Relaxed structures: GeBi2Se2Te2

In a sheet of GeBi2Se2Te2, every Bi atom was replaced by Sc or Sb. Each began in the structure of GeBi2Se2Te2, and the atoms and the in-plane lattice relaxed within its symmetry.

A sheet of GeBi2Se2Te2, relaxed in PBE (GPAW):
7
Lattice="4.2211 0 0 -2.1105 3.6556 0 0 0 24.0295" pbc="T T F"
Se 0 0 6.456
Ge 2.111 1.219 7.601
Te 0 2.437 9.859
Bi 0 0 11.709
Te 2.111 1.219 13.87
Bi 0 2.437 16.027
Se 0 0 17.56

A sheet of GeBi2Se2Te2, relaxed in LDA (VASP):
7
Lattice="4.1238 0 0 -2.0619 3.5713 0 0 0 24.0295" pbc="T T F"
Se 0 0 6.62
Ge 2.062 1.19 7.756
Te 0 2.381 9.813
Bi 0 0 11.678
Te 2.062 1.19 13.81
Bi 0 2.381 15.934
Se 0 0 17.469

A sheet of GeBi2Se2Te2, relaxed in r2SCAN (VASP):
7
Lattice="4.1995 0 0 -2.0997 3.6368 0 0 0 24.0295" pbc="T T F"
Se 0 0 6.453
Ge 2.1 1.212 7.583
Te 0 2.425 9.884
Bi 0 0 11.719
Te 2.1 1.212 13.876
Bi 0 2.425 16.024
Se 0 0 17.542

A sheet of GeBi2Se2Te2, relaxed in PBEsol (CP2K):
7
Lattice="4.1825 0 0 -2.0913 3.6222 0 0 0 24.0295" pbc="T T F"
Se 0 0 6.523
Ge 2.091 1.207 7.678
Te 0 2.415 9.802
Bi 0 0 11.685
Te 2.091 1.207 13.845
Bi 0 2.415 15.996
Se 0 0 17.552

A sheet of GeSc2Se2Te2, relaxed in PBE (GPAW):
7
Lattice="3.9827 0 0 -1.9914 3.4491 0 0 0 23.3682" pbc="T T F"
Se 0 0 6.01
Ge 1.991 1.15 7.31
Te 0 2.299 9.971
Sc 0 0 11.631
Te 1.991 1.15 13.562
Sc 0 2.299 15.552
Se 0 0 16.816

A sheet of GeSc2Se2Te2, relaxed in LDA (VASP):
7
Lattice="3.8779 0 0 -1.939 3.3584 0 0 0 23.3682" pbc="T T F"
Se 0 0 6.279
Ge 1.939 1.119 7.58
Te 0 2.239 9.9
Sc 0 0 11.597
Te 1.939 1.119 13.449
Sc 0 2.239 15.388
Se 0 0 16.66

A sheet of GeSc2Se2Te2, relaxed in r2SCAN (VASP):
7
Lattice="3.9851 0 0 -1.9925 3.4512 0 0 0 23.3682" pbc="T T F"
Se 0 0 5.962
Ge 1.993 1.15 7.237
Te 0 2.301 10.01
Sc 0 0 11.647
Te 1.993 1.15 13.589
Sc 0 2.301 15.578
Se 0 0 16.83

A sheet of GeSb2Se2Te2, relaxed in PBE (GPAW):
7
Lattice="4.1344 0 0 -2.0672 3.5805 0 0 0 23.4081" pbc="T T F"
Se 0 0 6.178
Ge 2.067 1.193 7.376
Te 0 2.387 9.657
Sb 0 0 11.466
Te 2.067 1.193 13.555
Sb 0 2.387 15.63
Se 0 0 17.127

A sheet of GeSb2Se2Te2, relaxed in LDA (VASP):
7
Lattice="4.0474 0 0 -2.0237 3.5051 0 0 0 23.4081" pbc="T T F"
Se 0 0 6.343
Ge 2.024 1.168 7.529
Te 0 2.337 9.614
Sb 0 0 11.432
Te 2.024 1.168 13.498
Sb 0 2.337 15.541
Se 0 0 17.032

A sheet of GeSb2Se2Te2, relaxed in r2SCAN (VASP):
7
Lattice="4.1153 0 0 -2.0576 3.5639 0 0 0 23.4081" pbc="T T F"
Se 0 0 6.183
Ge 2.058 1.188 7.363
Te 0 2.376 9.672
Sb 0 0 11.472
Te 2.058 1.188 13.56
Sb 0 2.376 15.627
Se 0 0 17.112

A sheet of GeSb2Se2Te2, relaxed in PBEsol (CP2K):
7
Lattice="4.1057 0 0 -2.0529 3.5557 0 0 0 23.4081" pbc="T T F"
Se 0 0 6.249
Ge 2.053 1.185 7.453
Te 0 2.37 9.599
Sb 0 0 11.436
Te 2.053 1.185 13.529
Sb 0 2.37 15.603
Se 0 0 17.118
